Relaxed structures: CsPdO6I

In CsPdO6I, every I atom was replaced by Cl or Br. Each began in the structure of CsPdO6I, and the atoms and the lattice relaxed within its symmetry.

CsPdO6I (P312), relaxed in LDA (VASP):
{"group": "P312", "cell": {"a": 5.122, "c": 6.6}, "sites": [["Cs", "1a", 0, 0, 0], ["I", "1f", "2/3", "1/3", 0.5], ["O", "6l", 0.3763, 0.011, 0.6625], ["Pd", "1d", "1/3", "2/3", 0.5]]}

CsPdO6Cl (P312), relaxed in HSE06 (our DFT code):
{"group": "P312", "cell": {"a": 4.84, "c": 6.754}, "sites": [["Cl", "1f", "2/3", "1/3", 0.5], ["Cs", "1a", 0, 0, 0], ["O", "6l", 0.3944, 0.0486, 0.6429], ["Pd", "1d", "1/3", "2/3", 0.5]]}

CsPdO6Cl (P312), relaxed in LDA (VASP):
{"group": "P312", "cell": {"a": 4.833, "c": 6.493}, "sites": [["Cl", "1f", "2/3", "1/3", 0.5], ["Cs", "1a", 0, 0, 0], ["O", "6l", 0.3911, 0.0445, 0.6511], ["Pd", "1d", "1/3", "2/3", 0.5]]}

CsPdO6Br (P312), relaxed in LDA (VASP):
{"group": "P312", "cell": {"a": 4.971, "c": 6.564}, "sites": [["Br", "1f", "2/3", "1/3", 0.5], ["Cs", "1a", 0, 0, 0], ["O", "6l", 0.3796, 0.0227, 0.6581], ["Pd", "1d", "1/3", "2/3", 0.5]]}

CsPdO6Br (P312), held on the lattice of CsPdO6I, relaxed in HSE06 (our DFT code):
{"group": "P312", "cell": {"a": 5.134, "c": 6.885}, "sites": [["Br", "1f", "2/3", "1/3", 0.5], ["Cs", "1a", 0, 0, 0], ["O", "6l", 0.392, 0.0311, 0.6473], ["Pd", "1d", "1/3", "2/3", 0.5]]}

CsPdO6Br (P312), held on the lattice of CsPdO6I, relaxed in LDA (VASP):
{"group": "P312", "cell": {"a": 5.122, "c": 6.6}, "sites": [["Br", "1f", "2/3", "1/3", 0.5], ["Cs", "1a", 0, 0, 0], ["O", "6l", 0.3857, 0.0233, 0.6561], ["Pd", "1d", "1/3", "2/3", 0.5]]}
